Relaxed structures: Fe3Co2Ni7

In Fe3Co2Ni7, every Co atom was replaced by Mn or Pt. Each began in the structure of Fe3Co2Ni7, and the atoms and the lattice relaxed within its symmetry.

Fe3Pt2Ni7 (Pmmm), held on the lattice of Fe3Co2Ni7, spin-polarized, relaxed in PBE (VASP):
{"group": "Pmmm", "cell": {"a": 3.513, "b": 3.596, "c": 10.523}, "sites": [["Fe", "1a", 0, 0, 0], ["Fe", "2q", 0, 0, 0.3444], ["Ni", "1d", 0.5, 0, 0.5], ["Ni", "1f", 0.5, 0.5, 0], ["Ni", "1g", 0, 0.5, 0.5], ["Ni", "2r", 0, 0.5, 0.172], ["Ni", "2t", 0.5, 0.5, 0.3421], ["Pt", "2s", 0.5, 0, 0.1717]]}
